Relaxed structures: La5CoSn

One point defect at a time was put into La5CoSn: Sn-on-Co antisite; Sn vacancy; Co-on-Sn antisite. The perfect cell has 28 atoms. Its lattice was held, and the atoms relaxed.

A neutral Sn-on-Co antisite in La5CoSn (P4/mmm), 28-atom cell, relaxed in r2SCAN:
{"group": "I4mm", "cell": {"a": 9.994, "c": 16.571}, "sites": [["Co", "2a", 0, 0, 0.7223], ["Co", "4b", 0, 0.5, 0.2669], ["La", "2a", 0, 0, 0.0241], ["La", "2a", 0, 0, 0.4976], ["La", "4b", 0, 0.5, 0.4871], ["La", "8d", 0, 0.2278, 0.8508], ["La", "8d", 0, 0.2527, 0.6541], ["La", "8d", 0, 0.2656, 0.3478], ["La", "8d", 0, 0.2878, 0.1476], ["Sn", "2a", 0, 0, 0.2315], ["Sn", "8c", 0.2496, 0.2496, 0.4991]]}

A neutral Sn-on-Co antisite in La5CoSn (P4/mmm), 28-atom cell, relaxed in PBEsol:
{"group": "I4mm", "cell": {"a": 9.8, "c": 16.287}, "sites": [["Co", "2a", 0, 0, 0.7254], ["Co", "4b", 0, 0.5, 0.2665], ["La", "2a", 0, 0, 0.0233], ["La", "2a", 0, 0, 0.5005], ["La", "4b", 0, 0.5, 0.4856], ["La", "8d", 0, 0.2289, 0.8515], ["La", "8d", 0, 0.2546, 0.6536], ["La", "8d", 0, 0.263, 0.349], ["La", "8d", 0, 0.2871, 0.1457], ["Sn", "2a", 0, 0, 0.2309], ["Sn", "8c", 0.2493, 0.2493, 0.4993]]}

A neutral Sn vacancy in La5CoSn (P4/mmm), 28-atom cell, relaxed in r2SCAN:
{"group": "I4/mmm", "cell": {"a": 9.994, "c": 16.571}, "sites": [["Co", "8f", 0.25, 0.25, 0.25], ["La", "8h", 0.2188, 0.2188, 0.5], ["La", "16n", 0, 0.2469, 0.1384], ["La", "16n", 0, 0.2667, 0.3315], ["Sn", "2a", 0, 0, 0], ["Sn", "4c", 0, 0.5, 0]]}

A neutral Sn vacancy in La5CoSn (P4/mmm), 28-atom cell, relaxed in PBEsol:
{"group": "I4/mmm", "cell": {"a": 9.8, "c": 16.287}, "sites": [["Co", "8f", 0.25, 0.25, 0.25], ["La", "8h", 0.2424, 0.2424, 0], ["La", "16n", 0, 0.2489, 0.3572], ["La", "16n", 0, 0.2636, 0.1628], ["Sn", "2b", 0, 0, 0.5], ["Sn", "4c", 0, 0.5, 0]]}

A neutral Co-on-Sn antisite in La5CoSn (P4/mmm), 28-atom cell, relaxed in r2SCAN:
{"group": "I4/mmm", "cell": {"a": 9.994, "c": 16.571}, "sites": [["Co", "2b", 0, 0, 0.5], ["Co", "8f", 0.25, 0.25, 0.25], ["La", "8h", 0.2313, 0.2313, 0], ["La", "16n", 0, 0.234, 0.3651], ["La", "16n", 0, 0.2675, 0.1674], ["Sn", "2a", 0, 0, 0], ["Sn", "4c", 0, 0.5, 0]]}

A neutral Co-on-Sn antisite in La5CoSn (P4/mmm), 28-atom cell, relaxed in PBEsol:
{"group": "I4/mmm", "cell": {"a": 9.8, "c": 16.287}, "sites": [["Co", "2a", 0, 0, 0], ["Co", "8f", 0.25, 0.25, 0.25], ["La", "8h", 0.2359, 0.2359, 0.5], ["La", "16n", 0, 0.2336, 0.1365], ["La", "16n", 0, 0.2637, 0.3363], ["Sn", "2b", 0, 0, 0.5], ["Sn", "4c", 0, 0.5, 0]]}
